Tetragonal ZrPd4Au4 from first principles

The starting structure is a calculated one, made by putting other elements into a structure from the Materials Project or the Crystallography Open Database and relaxing it with the learned potential PET-OMat.

How was it computed?
Structure relaxed by r2SCAN in the program VASP. Relaxed separately: PBEsol (VASP) and the machine-learned potential PET-OMat-S.

Computing times, on virtual CPUs of a shared Intel Xeon server
Method | k-points | One run
r2SCAN (VASP) | 9×9×9 | not given
r2SCAN (GPAW) | 9×9×9 | 7.9 min on 8 CPUs
PBEsol (VASP) | 9×9×9 | not given
TASK (VASP) | 9×9×9 | not given
PET-OMat-S | n/a | under 1 s on 1 CPU
One run is the wall time to compute the 9-atom cell from scratch, at fixed geometry with those k-points, plus any analysis of its bands, orbitals and charges, which differs between methods.

The density of states is a broadened average over interpolated bands, and can be 20% or more from the value at the Fermi level itself.

Where are the atoms?
The crystal is tetragonal (I4/mmm). Its primitive cell in JSON:
{"lattice_angstrom": [[-4.237, 4.237, 2.0839], [4.237, -4.237, 2.0839], [4.237, 4.237, -2.0839]], "species": ["Zr", "Pd", "Pd", "Pd", "Pd", "Au", "Au", "Au", "Au"], "fractional": [[0.0, 0.0, 0.0], [0.0, 0.3291, 0.3291], [0.0, 0.6709, 0.6709], [0.3291, 0.0, 0.3291], [0.6709, 0.0, 0.6709], [0.3326, 0.3326, 0.6652], [0.6674, 0.6674, 0.3348], [0.3326, 0.6674, 0.0], [0.6674, 0.3326, 0.0]]}

What does the calculation predict?
Method | Formation energy (eV/atom) | Volume per atom (Å³) | Bulk modulus (GPa) | Density of states at E_F (states/eV per atom)
r2SCAN | −0.421 | 16.63 | n/a | 0.25
PBEsol | −0.409 | 16.13 | n/a | 0.27
PET-OMat-S | −0.405 | 16.95 | 147 | n/a

It has no band gap in r2SCAN.

What is known of its stability?
At 0 K, PET-OMat-S finds no imaginary vibration in a supercell of 72 atoms.